Computed properties of CdZnSbCl (P3m1)

CdZnSbCl was modelled from CdHgAsCl (P3m1; itself made from CdS by substitution) by replacing Hg by Zn, then replacing As by Sb.

How was it computed?
Structure relaxed by PBE+D3(BJ) in the program VASP.

Computing times, on virtual CPUs of a shared server
Method | k-points | One run
PBE+D3(BJ) (VASP) | 10×10×5 | 1.8 min on 1 CPU
One run is the wall time to compute the 4-atom cell from scratch, at fixed geometry with those k-points, plus any analysis of its bands, orbitals and charges, which differs between methods.

A machine-learned potential finds that this structure, once disturbed, distorts and gains at least 35 meV per atom. The density of states is a broadened average over interpolated bands, and can be 20% or more from the value at the Fermi level itself. The Fermi velocity is from interpolated bands, which at times puts it 10 to 20% too low.

Where are the atoms?
{"space_group": "P3m1 (No. 156)", "abc_angstrom": [4.445, 4.445, 6.83], "angles": [90, 90, 120], "sites": [["Cl", "1b", 0.3333, 0.6667, 0.8614], ["Sb", "1a", 0, 0, 0.4182], ["Cd", "1a", 0, 0, 0.0189], ["Zn", "1b", 0.3333, 0.6667, 0.4554]]}

What is known of its stability?
At 0 K, PBE+D3(BJ) finds no imaginary vibration at the zone centre.

What does the calculation predict?
Property | PBE+D3(BJ)
Formation energy (eV/atom) | −0.292
Volume per atom (Å³) | 29.21
Density of states at E_F (states/eV per atom) | 0.17
Highest phonon at Γ (cm⁻¹) | 213
Mean Fermi velocity (10⁵ m/s) | 4.4

It has no band gap in PBE+D3(BJ).